Computed properties of TiMnS4 (P2/m)

The starting structure is a calculated one from the Alexandria database (agm005738517).

Method
The geometry is from r2SCAN+rVV10 (our DFT code, 500 eV cutoff) under symmetry constraints. Single-point runs followed with PBEsol+SOC (VASP) and LDA (VASP). Values from rVV10 (our DFT code) follow a separate relaxation.

Computing times, on virtual CPUs of a shared AMD EPYC server
Method | k-points | One run
r2SCAN+rVV10 (our DFT code) | 7×11×7 | 92 s on 2 CPUs
r2SCAN+rVV10 (VASP) | 7×11×7 | not given
rVV10 (our DFT code) | 7×11×7 | 89 s on 1 CPU
PBEsol+SOC (VASP) | 7×11×7 | not given
LDA (VASP) | 7×11×7 | not given
r2SCAN (our DFT code) | 7×11×7 | 91 s on 1 CPU
HSE12s (our DFT code) | 4×6×4 | 88 s on 2 CPUs
HSE06 (our DFT code) | 7×10×7 | 91 s on 8 CPUs
PBEsol+DMFT (w2dynamics) | 10×6×6 | not given
One run is the wall time to compute the 6-atom cell from scratch, at fixed geometry with those k-points, plus any analysis of its bands, orbitals and charges, which differs between methods. DMFT's k-points and times are for primitive cells, which can have fewer atoms, and one run covers its bands and all the iterations of its loop.

r2SCAN+rVV10 tends to overstate a metal's moments. The formation energy's elemental references include antiferromagnetic fcc Mn and the S8 molecule. The density of states is a broadened average over interpolated bands, and can be 20% or more from the value at the Fermi level itself. Bulk TiMnS4 was computed with parallel spins. At its relaxed geometry under rVV10, the lower of two antiparallel starts ends within 15 meV per magnetic atom, so the true order is left open.

Properties
Property | r2SCAN+rVV10 | rVV10 | PBEsol+SOC | LDA
Formation energy (eV/atom) | −1.212 | −1.043 | n/a | n/a
Spin moment per atom (μB) | 0.50 | 0.49 | 0.49 | 0.47
Volume per atom (Å³) | 19.22 | 19.32 | n/a | n/a
Bulk modulus (GPa) | n/a | 37 | n/a | n/a
Density of states at E_F (states/eV per atom) | 0.08 | 0.20 | 0.22 | 0.31
Shear modulus (GPa) | n/a | 17 | n/a | n/a

It has no band gap in r2SCAN+rVV10, and the states at the Fermi level are mainly S p, Ti d and Mn d. Dynamical mean-field theory (PBEsol+DMFT in w2dynamics; U = 6 eV and J = 0.76 eV on Mn d; U = 3.7 eV and J = 0.57 eV on Ti d; a static U of 3 eV on S p) describes the paramagnet at 600 K. Such results depend on U and J, and some true Mott insulators stay metals. The paramagnet is a metal whose carriers scatter strongly off the large moments of Mn, so no mass enhancement is given. It has unscreened d moments of up to 2.9 μB.

Stability
At 0 K, rVV10 finds it unstable, with imaginary vibration at the zone centre (down to 89i cm⁻¹).

Structure
The crystal is monoclinic, P2/m (No. 10), with a = 5.803 Å, b = 3.377 Å, c = 6.184 Å, β = 108.0°. Its sites are S 2m (0.752, 0, 0.237), 2n (0.232, 1/2, 0.231); Ti 1e (1/2, 1/2, 0); Mn 1a (0, 0, 0).